Relaxed structures: ScInAlN3

One point defect at a time was put into ScInAlN3: Al vacancy; Sc vacancy; In vacancy. The perfect cell has 24 atoms. Its lattice was held, and the atoms relaxed.

A neutral Al vacancy in ScInAlN3 (P3m1), 24-atom cell, spin-polarized, relaxed in LDA (VASP):
{"group": "P3m1", "cell": {"a": 6.198, "c": 7.553}, "sites": [["Al", "3d", 0.5018, 0.0036, 0.9929], ["In", "1b", "1/3", "2/3", 0.3433], ["In", "3d", 0.327, 0.1635, 0.3197], ["N", "1a", 0, 0, 0.5098], ["N", "1b", "1/3", "2/3", 0.8438], ["N", "1c", "2/3", "1/3", 0.1406], ["N", "3d", 0.1819, 0.3638, 0.1463], ["N", "3d", 0.3547, 0.1773, 0.842], ["N", "3d", 0.5002, 0.0004, 0.5098], ["Sc", "1c", "2/3", "1/3", 0.6659], ["Sc", "3d", 0.1633, 0.3265, 0.6896]]}

A neutral Sc vacancy in ScInAlN3 (P3m1), 24-atom cell, spin-polarized, relaxed in LDA (VASP):
{"group": "P3m1", "cell": {"a": 6.198, "c": 7.553}, "sites": [["Al", "1b", "1/3", "2/3", 0.9993], ["Al", "3d", 0.3168, 0.1584, 0.9842], ["In", "1c", "2/3", "1/3", 0.3133], ["In", "3d", 0.1645, 0.329, 0.3375], ["N", "1a", 0, 0, 0.1391], ["N", "1b", "1/3", "2/3", 0.5169], ["N", "1c", "2/3", "1/3", 0.8486], ["N", "3d", 0.0032, 0.5016, 0.142], ["N", "3d", 0.1723, 0.3446, 0.857], ["N", "3d", 0.3511, 0.1756, 0.5008], ["Sc", "3d", 0.0011, 0.5006, 0.6804]]}

A neutral In vacancy in ScInAlN3 (P3m1), 24-atom cell, relaxed in LDA (VASP):
{"group": "P3m1", "cell": {"a": 6.198, "c": 7.553}, "sites": [["Al", "1c", "2/3", "1/3", 0.9939], ["Al", "3d", 0.1588, 0.3177, 0.0054], ["In", "3d", 0.5001, 0.0002, 0.3279], ["N", "1a", 0, 0, 0.8476], ["N", "1b", "1/3", "2/3", 0.1397], ["N", "1c", "2/3", "1/3", 0.5087], ["N", "3d", 0.1715, 0.343, 0.5205], ["N", "3d", 0.3459, 0.173, 0.1291], ["N", "3d", 0.501, 0.002, 0.8469], ["Sc", "1b", "1/3", "2/3", 0.6864], ["Sc", "3d", 0.328, 0.164, 0.6684]]}
